Crystal record: La2Ru2SnSi (P4mm)

La2Ru2SnSi was built from La2Ru2GeSi (P4mm) by replacing Ge by Sn.

We optimised the atoms and lattice with plane-wave r2SCAN in our DFT code, keeping the symmetry. For comparison we relaxed it with the hybrid HSE06 (our DFT code), PBEsol (our DFT code) and the hybrid HSE12s+SOC (our DFT code).

Computing times, on virtual CPUs of a shared AMD EPYC server
Method | k-points | One run
r2SCAN (our DFT code) | 9×9×5 | 58 s on 1 CPU
r2SCAN (VASP) | 9×9×5 | not given
PBEsol (our DFT code) | 9×9×5 | 39 s on 1 CPU
revTPSS (VASP) | 9×9×5 | not given
OFR2 (VASP) | 9×9×5 | not given
HSE06 (our DFT code) | 7×7×4 | 46 s on 4 CPUs
HSE12s+SOC (our DFT code) | 7×7×4 | 3.1 min on 12 CPUs
PBEsol+DMFT (w2dynamics) | 8×8×6 | not given
One run is the wall time to compute the 6-atom cell from scratch, at fixed geometry with those k-points, plus any analysis of its bands, orbitals and charges, which differs between methods. DMFT's k-points and times are for primitive cells, which can have fewer atoms, and one run covers its bands and all the iterations of its loop.

HSE06 tends to make a metal's bands too wide and its moments too large, so a GGA is often nearer to measurement. HSE12s+SOC tends to make a metal's bands too wide and its moments too large, so a GGA is often nearer to measurement. HSE12s is a refit of the screened hybrid HSE06, with more exact exchange of half the range. The density of states is a broadened average over interpolated bands, and can be 20% or more from the value at the Fermi level itself.

The crystal is tetragonal (P4mm). Its primitive cell in fractional coordinates:
a, b, c = 4.416, 4.416, 7.185 Å; α, β, γ = 90°, 90°, 90°
Si 0.5 0.5 0.85
Sn 0 0 0.492
Ru 0.5 0 0.7031
Ru 0 0.5 0.7031
La 0 0 0.9898
La 0.5 0.5 0.3747

Property | Method and value
Formation energy (eV/atom) | r2SCAN gives −0.694, HSE06 gives −0.778, PBEsol gives −0.638
Volume per atom (Å³) | r2SCAN gives 23.36, HSE06 gives 23.20, PBEsol gives 22.50, HSE12s+SOC gives 23.19
Density of states at E_F (states/eV per atom) | r2SCAN gives 0.82, HSE06 gives 0.72, PBEsol gives 0.81, HSE12s+SOC gives 0.73

It has no band gap in r2SCAN, and the states at the Fermi level are mainly La d and Ru d. It has none in HSE06 or HSE12s+SOC either. Dynamical mean-field theory (PBEsol+DMFT in w2dynamics; U = 4.7 eV and J = 0.62 eV on Ru d; no 4f states) describes the paramagnet at 600 K. Such results depend on U and J. The paramagnet is a Fermi liquid. It has a mass enhancement of 1.1 and no large unscreened d moment.

At 0 K, the machine-learned potential PET-OMat-S finds no imaginary vibration in a supercell of 24 atoms.